Relaxed structures: NaMgSb

The amount of Cd in NaMgSb was varied, by putting it in place of one Na atom in cells of 48, 24 and 12 atoms. In each cell the atoms and the lattice relaxed.

NaMgSb (P4/nmm), relaxed in r2SCAN+D4 (our DFT code):
{"group": "P4/nmm", "origin": 2, "cell": {"a": 4.623, "c": 7.608}, "sites": [["Mg", "2a", 0.25, 0.75, 0], ["Na", "2c", 0.25, 0.25, 0.6413], ["Sb", "2c", 0.25, 0.25, 0.2263]]}

NaMgSb (P4/nmm), relaxed in revPBE0 (VASP):
{"group": "P4/nmm", "origin": 2, "cell": {"a": 4.657, "c": 7.715}, "sites": [["Mg", "2a", 0.25, 0.75, 0], ["Na", "2c", 0.25, 0.25, 0.6419], ["Sb", "2c", 0.25, 0.25, 0.2244]]}

Cd substituting for Na in NaMgSb (P4/nmm), 6.25% Cd, spin-polarized, relaxed in r2SCAN (our DFT code):
{"group": "I4mm", "cell": {"a": 13.132, "c": 15.201}, "sites": [["Cd", "2a", 0, 0, 0.3047], ["Mg", "8c", 0.1233, 0.1233, 0.1292], ["Mg", "8c", 0.1256, 0.1256, 0.6227], ["Mg", "16e", 0.1247, 0.375, 0.1246], ["Na", "2a", 0, 0, 0.8035], ["Na", "4b", 0, 0.5, 0.3038], ["Na", "8c", 0.2493, 0.2493, 0.8046], ["Na", "8d", 0, 0.2477, 0.9458], ["Na", "8d", 0, 0.2505, 0.4454], ["Sb", "2a", 0, 0, 0.0132], ["Sb", "2a", 0, 0, 0.5065], ["Sb", "4b", 0, 0.5, 0.0112], ["Sb", "8c", 0.2483, 0.2483, 0.0126], ["Sb", "8d", 0, 0.2487, 0.7361], ["Sb", "8d", 0, 0.2521, 0.24]]}

Cd substituting for Na in NaMgSb (P4/nmm), 6.25% Cd, spin-polarized, relaxed in PBEsol (VASP):
{"group": "I4mm", "cell": {"a": 13.036, "c": 15.175}, "sites": [["Cd", "2a", 0, 0, 0.3006], ["Mg", "8c", 0.1233, 0.1233, 0.1291], ["Mg", "8c", 0.1251, 0.1251, 0.6219], ["Mg", "16e", 0.1246, 0.3746, 0.125], ["Na", "2a", 0, 0, 0.8025], ["Na", "4b", 0, 0.5, 0.3031], ["Na", "8c", 0.2491, 0.2491, 0.8037], ["Na", "8d", 0, 0.2477, 0.9466], ["Na", "8d", 0, 0.2507, 0.4467], ["Sb", "2a", 0, 0, 0.0117], ["Sb", "2a", 0, 0, 0.5028], ["Sb", "4b", 0, 0.5, 0.0102], ["Sb", "8c", 0.2481, 0.2481, 0.0112], ["Sb", "8d", 0, 0.2485, 0.7374], ["Sb", "8d", 0, 0.251, 0.2422]]}

Cd substituting for Na in NaMgSb (P4/nmm), 6.25% Cd, spin-polarized, relaxed in r2SCAN+D4 (our DFT code):
{"group": "I4mm", "cell": {"a": 13.08, "c": 15.139}, "sites": [["Cd", "2a", 0, 0, 0.3041], ["Mg", "8c", 0.1233, 0.1233, 0.1292], ["Mg", "8c", 0.1255, 0.1255, 0.6226], ["Mg", "16e", 0.1247, 0.3749, 0.1246], ["Na", "2a", 0, 0, 0.8034], ["Na", "4b", 0, 0.5, 0.3036], ["Na", "8c", 0.2492, 0.2492, 0.8044], ["Na", "8d", 0, 0.2477, 0.9459], ["Na", "8d", 0, 0.2508, 0.4458], ["Sb", "2a", 0, 0, 0.0126], ["Sb", "2a", 0, 0, 0.5057], ["Sb", "4b", 0, 0.5, 0.0107], ["Sb", "8c", 0.2483, 0.2483, 0.0121], ["Sb", "8d", 0, 0.2487, 0.7366], ["Sb", "8d", 0, 0.2521, 0.2406]]}

Cd substituting for Na in NaMgSb (P4/nmm), 6.25% Cd, spin-polarized, relaxed in revPBE0 (VASP):
{"group": "I4mm", "cell": {"a": 13.164, "c": 15.305}, "sites": [["Cd", "2a", 0, 0, 0.3046], ["Mg", "8c", 0.1234, 0.1234, 0.1291], ["Mg", "8c", 0.1256, 0.1256, 0.6224], ["Mg", "16e", 0.1246, 0.3749, 0.1247], ["Na", "2a", 0, 0, 0.803], ["Na", "4b", 0, 0.5, 0.3035], ["Na", "8c", 0.2492, 0.2492, 0.8042], ["Na", "8d", 0, 0.2476, 0.9461], ["Na", "8d", 0, 0.2513, 0.4459], ["Sb", "2a", 0, 0, 0.0135], ["Sb", "2a", 0, 0, 0.5063], ["Sb", "4b", 0, 0.5, 0.0113], ["Sb", "8c", 0.2482, 0.2482, 0.0127], ["Sb", "8d", 0, 0.2486, 0.7358], ["Sb", "8d", 0, 0.2519, 0.2401]]}

Cd substituting for Na in NaMgSb (P4/nmm), 6.25% Cd, spin-polarized, relaxed in HSE06 (VASP):
{"group": "I4mm", "cell": {"a": 13.095, "c": 15.223}, "sites": [["Cd", "2a", 0, 0, 0.304], ["Mg", "8c", 0.1234, 0.1234, 0.129], ["Mg", "8c", 0.1254, 0.1254, 0.6223], ["Mg", "16e", 0.1246, 0.3749, 0.1248], ["Na", "2a", 0, 0, 0.8031], ["Na", "4b", 0, 0.5, 0.3036], ["Na", "8c", 0.2491, 0.2491, 0.8043], ["Na", "8d", 0, 0.2475, 0.9459], ["Na", "8d", 0, 0.2514, 0.4459], ["Sb", "2a", 0, 0, 0.0131], ["Sb", "2a", 0, 0, 0.5057], ["Sb", "4b", 0, 0.5, 0.0112], ["Sb", "8c", 0.2482, 0.2482, 0.0125], ["Sb", "8d", 0, 0.2486, 0.736], ["Sb", "8d", 0, 0.2516, 0.2404]]}

Cd substituting for Na in NaMgSb (P4/nmm), 12.5% Cd, relaxed in r2SCAN (our DFT code):
{"group": "I4mm", "cell": {"a": 9.283, "c": 15.134}, "sites": [["Cd", "2a", 0, 0, 0.0718], ["Mg", "8d", 0, 0.2471, 0.2477], ["Mg", "8d", 0, 0.2498, 0.7513], ["Na", "2a", 0, 0, 0.5716], ["Na", "4b", 0, 0.5, 0.0702], ["Na", "8c", 0.2483, 0.2483, 0.4293], ["Sb", "2a", 0, 0, 0.3634], ["Sb", "2a", 0, 0, 0.87], ["Sb", "4b", 0, 0.5, 0.362], ["Sb", "8c", 0.2484, 0.2484, 0.6364]]}

Cd substituting for Na in NaMgSb (P4/nmm), 12.5% Cd, relaxed in PBEsol (VASP):
{"group": "I4mm", "cell": {"a": 9.213, "c": 15.09}, "sites": [["Cd", "2a", 0, 0, 0.5749], ["Mg", "8d", 0, 0.2471, 0.7478], ["Mg", "8d", 0, 0.2493, 0.2513], ["Na", "2a", 0, 0, 0.0723], ["Na", "4b", 0, 0.5, 0.0711], ["Na", "8c", 0.2486, 0.2486, 0.9281], ["Sb", "2a", 0, 0, 0.3729], ["Sb", "2a", 0, 0, 0.8649], ["Sb", "4b", 0, 0.5, 0.3633], ["Sb", "8c", 0.249, 0.249, 0.1344]]}

Cd substituting for Na in NaMgSb (P4/nmm), 12.5% Cd, relaxed in r2SCAN+D4 (our DFT code):
{"group": "I4mm", "cell": {"a": 9.243, "c": 15.072}, "sites": [["Cd", "2a", 0, 0, 0.0724], ["Mg", "8d", 0, 0.2471, 0.2477], ["Mg", "8d", 0, 0.2497, 0.7513], ["Na", "2a", 0, 0, 0.5717], ["Na", "4b", 0, 0.5, 0.0704], ["Na", "8c", 0.2482, 0.2482, 0.429], ["Sb", "2a", 0, 0, 0.364], ["Sb", "2a", 0, 0, 0.8706], ["Sb", "4b", 0, 0.5, 0.3625], ["Sb", "8c", 0.2484, 0.2484, 0.6358]]}

Cd substituting for Na in NaMgSb (P4/nmm), 12.5% Cd, relaxed in HSE06 (VASP):
{"group": "I4mm", "cell": {"a": 9.268, "c": 15.159}, "sites": [["Cd", "2a", 0, 0, 0.0718], ["Mg", "8d", 0, 0.2472, 0.2478], ["Mg", "8d", 0, 0.2498, 0.7513], ["Na", "2a", 0, 0, 0.572], ["Na", "4b", 0, 0.5, 0.0705], ["Na", "8c", 0.2482, 0.2482, 0.429], ["Sb", "2a", 0, 0, 0.3634], ["Sb", "2a", 0, 0, 0.8701], ["Sb", "4b", 0, 0.5, 0.3622], ["Sb", "8c", 0.2486, 0.2486, 0.6362]]}

Cd substituting for Na in NaMgSb (P4/nmm), 25% Cd, relaxed in r2SCAN (our DFT code):
12
Lattice="-4.6356 -4.6356 0 4.6356 -4.6356 0 0 4.6356 7.4647" pbc="T T T"
Mg -2.318 -6.918 0.023
Mg -4.6 -4.636 0.023
Mg -0.036 -4.636 0.023
Mg -2.318 -2.353 0.023
Sb 0 -6.953 1.75
Sb 0 -2.318 1.75
Cd -2.318 -4.636 2.53
Na 2.318 -4.636 2.661
Na 0 -2.318 4.814
Na 0 2.318 4.814
Sb -2.318 0 5.727
Sb 2.318 0 5.722

Cd substituting for Na in NaMgSb (P4/nmm), 25% Cd, relaxed in PBEsol (VASP):
12
Lattice="-4.5942 -4.5942 0 4.5942 -4.5942 0 0 4.5942 7.4485" pbc="T T T"
Mg -2.297 -6.866 0.022
Mg -4.569 -4.594 0.022
Mg -0.026 -4.594 0.022
Mg -2.297 -2.323 0.022
Sb 0 -6.891 1.781
Sb 0 -2.297 1.781
Cd -2.297 -4.594 2.48
Na 2.297 -4.594 2.652
Na 0 -2.297 4.823
Na 0 2.297 4.823
Sb -2.297 0 5.702
Sb 2.297 0 5.664

Cd substituting for Na in NaMgSb (P4/nmm), 25% Cd, relaxed in LDA (Quantum ESPRESSO):
12
Lattice="-4.5263 -4.5263 0 4.5263 -4.5263 0 0 4.5263 7.3085" pbc="T T T"
Mg -2.263 -6.762 0.021
Mg -4.499 -4.526 0.021
Mg -0.027 -4.526 0.021
Mg -2.263 -2.29 0.021
Sb 0 -6.789 1.757
Sb 0 -2.263 1.757
Cd -2.263 -4.526 2.447
Na 2.263 -4.526 2.594
Na 0 -2.263 4.737
Na 0 2.263 4.737
Sb 2.263 0 5.542
Sb -2.263 0 5.579

Cd substituting for Na in NaMgSb (P4/nmm), 25% Cd, relaxed in HSE06 (VASP):
12
Lattice="-4.6306 -4.6306 0 4.6306 -4.6306 0 0 4.6306 7.4714" pbc="T T T"
Mg -2.315 -6.912 0.021
Mg -4.597 -4.631 0.021
Mg -0.034 -4.631 0.021
Mg -2.315 -2.349 0.021
Sb 0 -6.946 1.753
Sb 0 -2.315 1.753
Cd -2.315 -4.631 2.536
Na 2.315 -4.631 2.661
Na 0 -2.315 4.822
Na 0 2.315 4.822
Sb -2.315 0 5.733
Sb 2.315 0 5.723
